Crystal record: Er2TeS (R-3m)

This crystal was built from Y2TeS (P63/mmc; itself a constructed crystal) by relaxing it anew from a structure of space group R-3m, then replacing Y by Er.

PBEsol: plane-wave DFT (our DFT code), gave the structure
HSE06: hybrid DFT (our DFT code), relaxed for itself
PET-OMat-S: machine-learned potential, relaxed for itself

Computing times, on virtual CPUs of a shared AMD EPYC server
Method | k-points | One run
PBEsol (our DFT code) | 11×11×11 | 1.7 min on 2 CPUs
HISS (our DFT code) | 6×6×6 | 2.9 min on 6 CPUs
HSE06 (our DFT code) | 9×9×9 | 3.8 min on 16 CPUs
PET-OMat-S | n/a | under 1 s on 1 CPU
One run is the wall time to compute the 4-atom cell from scratch, at fixed geometry with those k-points, plus any analysis of its bands, orbitals and charges, which differs between methods.

The formation energy's elemental references include the S8 molecule. PBEsol: Without U the 4f levels lie too near the Fermi level. HSE06: An open 4f shell can settle in one of several states, which need not be the lowest. HSE06 tends to make a metal's bands too wide and its moments too large, so a GGA is often nearer to measurement. The density of states is a broadened average over interpolated bands, and can be 20% or more from the value at the Fermi level itself. Bulk Er2TeS was computed with parallel spins. At its relaxed geometry under PBEsol, the lower of two antiparallel starts ends within 15 meV per magnetic atom, so the true order is left open.

Property | Method and value
Formation energy (eV/atom) | PBEsol gives −1.920, PET-OMat-S gives −1.605
Spin moment per atom (μB) | PBEsol gives 1.14, HSE06 gives 1.50
Volume per atom (Å³) | PBEsol gives 24.50, PET-OMat-S gives 24.27
Bulk modulus (GPa) | PET-OMat-S gives 77
Density of states at E_F (states/eV per atom) | PBEsol gives 3.47, HSE06 gives 0.25

It has no band gap in PBEsol, and the states at the Fermi level are mainly Er f. It has none in HSE06 either. In VASP, PBEsol gives a density of states at E_F of 4.01 states/eV per atom.

At 0 K, PET-OMat-S finds no imaginary vibration in a supercell of 16 atoms.

The crystal is trigonal (R-3m). Its primitive cell in extended XYZ format, in Å:
4
Lattice="2.0371 3.5283 0 -2.0371 3.5283 0 0 -2.3522 6.8173" pbc="T T T"
S 0 2.352 3.409
Er 0 0 4.892
Er 0 4.704 1.926
Te 0 0 0